LaTeVO6 (Cc)

The starting structure is that of LaCrTeO6 (P-31c), with Cr replaced by V.

VASP relaxed the atoms and the lattice in PBE+U, with PBE PAW potentials (O, V_pv, Te, La), a 520 eV cutoff, Gaussian smearing of 0.05 eV, U = 3.25 eV on V d and 5×5×2 k-points along the computed cell's own vectors. r2SCAN was run once at that geometry, with no U, from the same starting spins. The spins are collinear and spin–orbit coupling is left out, so no moment has an orbital part. An atom's moment is the part within a sphere round it, so the atoms' moments needn't add up to the cell's. In a test, such moments on V to Ni lay typically 0.2 to 0.4 μB from measured ordered moments. In a test, a search of spin orders like the one below ended with antiparallel spins for three in four known antiferromagnets, and with parallel ones for seven in eight ferromagnets.

Computing times, on virtual CPUs of a shared server
Method | k-points | Work | Runs | Total CPU time
PBE+U (VASP) | 5×5×2 | 1 cell of 18 atoms, relaxed | 19 | 7 h
r2SCAN (VASP) | 5×5×2 | 1 cell of 18 atoms, fixed geometry | 1 | 5.3 h
A total includes any relaxation, mostly from another method's geometry, and further runs for band edges, spin states, other properties or references, whose cells and meshes can differ.

The PBE+U formation energy is against the pure elements, each relaxed by the same method but with no U on V. It includes the fitted corrections of Wang et al. (2021) that the Materials Project uses: −0.687 eV for each O and −1.700 eV for each V. In a test on known compounds, such values lay typically 0.05 eV per atom from measured enthalpies, and over 0.18 in one case of ten. It doesn't show whether the crystal is stable against other compounds.

Net spin moment of the 18-atom cell: PBE+U gives 4.00 μB, r2SCAN gives 4.00 μB
Formation energy: PBE+U gives −2.598 eV/atom
Volume: PBE+U gives 14.00 Å³ per atom

In PBE+U the state given has parallel spins, and a gap at the computed k-points. Its spins started with sizes of 3 μB on V. The crystal was first relaxed from a start with parallel spins, and one other pattern of signs was then tried at that geometry. The first state was taken further. The other had antiparallel spins that cancel, and lay 1 meV per atom of V above it. So small a difference leaves the true order open. While the symmetry was kept, the lowest of these states had partly filled d levels and no gap. So it was relaxed again with no symmetry, which lets the d orbitals fill otherwise. That lowered it by 54 meV per atom, and gave the structure and values here. The orders weren't compared again. Any distortions of under 0.02 Å were then averaged out. The crystal started in the space group P-31c and ended in Cc. That change may belong to this one state at 0 K, and need not be seen in a sample.

The crystal is monoclinic (Cc). Its 18-atom cell in fractional coordinates:
a, b, c = 5.302, 5.302, 10.398 Å; α, β, γ = 89.82°, 89.82°, 120.47°
O 0.6293 0.6195 0.355
O 0.9842 0.3626 0.3551
O 0.3726 0.0128 0.3557
O 0.3588 0.3743 0.6428
O 0.0093 0.6286 0.643
O 0.6232 0.986 0.6434
O 0.3756 0.3575 0.1428
O 0.9873 0.6219 0.1434
O 0.6299 0.008 0.143
O 0.6208 0.628 0.855
O 0.0142 0.3712 0.8557
O 0.3639 0.9828 0.8551
V 0.3398 0.6668 0.2492
V 0.6681 0.3385 0.7492
Te 0.3328 0.6642 0.7492
Te 0.6655 0.3315 0.2492
La 0.0012 0.0027 0.4992
La 0.004 0.9999 0.9992

Spin moments in μB, in the same order of atoms:
PBE+U: −0.02 0.00 0.00 0.00 −0.02 0.01 0.00 0.01 −0.02 −0.02 0.00 0.00 1.86 1.86 0.02 0.02 0.01 0.01
r2SCAN: −0.02 0.01 0.02 0.01 −0.02 0.01 0.01 0.01 −0.02 −0.02 0.02 0.01 1.79 1.79 0.04 0.04 0.01 0.01